Cd5Be2S6Se (R3m)

Cd5Be2S6Se was modelled from Cd5Zn2S6Se (R3m; itself made from CdS by substitution) by replacing Zn by Be.

VASP relaxed the cell in r2SCAN, with PBE PAW potentials (Be, S, Se, Cd), a 450 eV cutoff, Gaussian smearing of 0.02 eV. A copy was also relaxed with PBEsol (VASP) and the machine-learned potential PET-OMat-S+D3(BJ).

Computing times, on virtual CPUs of a shared Intel Xeon server
Method | k-points | One run
r2SCAN (VASP) | 7×7×7 | 3.2 min on 16 CPUs
PBEsol (VASP) | 7×7×7 | 2.2 min on 4 CPUs
PET-OMat-S+D3(BJ) | n/a | under 1 s on 1 CPU
One run is the wall time to compute the 14-atom cell from scratch, at fixed geometry with those k-points, plus any analysis of its bands, orbitals and charges, which differs between methods.

The formation energy's elemental references include the S8 molecule.

The crystal is trigonal (R3m). Its primitive cell in fractional coordinates:
a, b, c = 3.97, 3.97, 23.311 Å; α, β, γ = 94.88°, 90°, 120°
S 0.028 0.0561 0.0841
S 0.7453 0.4905 0.2358
S 0.4628 0.9257 0.3885
S 0.1804 0.3608 0.5413
S 0.6058 0.2115 0.8173
S 0.3234 0.6468 0.9702
Be 0.9985 0.997 0.9956
Be 0.5761 0.1523 0.7284
Se 0.8998 0.7997 0.6995
Cd 0.7093 0.4185 0.1278
Cd 0.4269 0.8537 0.2806
Cd 0.1444 0.2889 0.4333
Cd 0.8621 0.7242 0.5863
Cd 0.2871 0.5743 0.8614

Property | r2SCAN | PBEsol | PET-OMat-S+D3(BJ)
Band gap (eV) | 1.81 | 1.30 | n/a
Formation energy (eV/atom) | −0.795 | −0.637 | −0.679
Volume per atom (Å³) | 22.62 | 22.07 | 22.22
Bulk modulus (GPa) | n/a | n/a | 62

In r2SCAN the gap is direct; the valence edge is mainly S p; the conduction edge is mainly Cd s and S s. AK13 in the program VASP disagrees on the band gap, giving 2.94 eV.

At 0 K, PET-OMat-S+D3(BJ) finds no imaginary vibration in a supercell of 56 atoms.